Computed properties of LuScAl4O8 (C2/m)

LuScAl4O8 was built from LuScFe4O8 (C2/m; itself made from LuFe2O4 by substitution) by replacing Fe by Al.

The DFT code relaxed the cell in PBEsol, with the DFT code's soft PAW datasets, plane waves to 420 eV, Gaussian smearing of 0.1 eV. A copy was also relaxed with the machine-learned potential PET-OMat-S.

Computing times, on virtual CPUs of a shared Intel Xeon (Granite Rapids) server
Method | k-points | One run
PBEsol | 9×5×9 | 89 s on 2 CPUs
r2SCAN | 9×5×9 | 5.5 min on 1 CPU
HSEsol | 5×3×5 | 6.3 min on 2 CPUs
PET-OMat-S | n/a | under 1 s on 1 CPU
One run is the wall time to compute the 14-atom cell from scratch, at fixed geometry with those k-points, plus any analysis of its bands, orbitals and charges, which differs between methods.

A machine-learned potential finds that this structure, once disturbed, distorts and gains at least 111 meV per atom. The density of states is a broadened average over interpolated bands, and can be 20% or more from the value at the Fermi level itself.

The crystal is monoclinic (C2/m). Its primitive cell in extended XYZ format, in Å:
14
Lattice="0 3.2683 0 -0.669 0 5.6095 8.3381 1.6342 0.0338" pbc="T T T"
O 7.051 3.268 0.871
O 0.933 3.268 2.043
O 3.234 3.268 0.374
O 4.743 3.268 2.45
O 6.736 1.634 3.6
O 0.619 1.634 4.773
O 2.927 1.634 3.194
O 4.435 1.634 5.27
Sc -0.334 1.634 2.805
Al 5.288 3.268 0.63
Al 2.7 3.268 2.221
Al 4.969 1.634 3.422
Al 2.382 1.634 5.013
Lu 0 0 0

At 0 K, PET-OMat-S finds it unstable, with imaginary vibration at the zone centre (down to 206i cm⁻¹).

Property | Method and value
Formation energy (eV/atom) | PBEsol gives −2.875
Volume per atom (Å³) | PBEsol gives 10.92, PET-OMat-S gives 11.24
Bulk modulus (GPa) | PET-OMat-S gives 157
Density of states within 0.4 eV of E_F (states/eV per atom) | PBEsol gives 0.26

It has no band gap in PBEsol.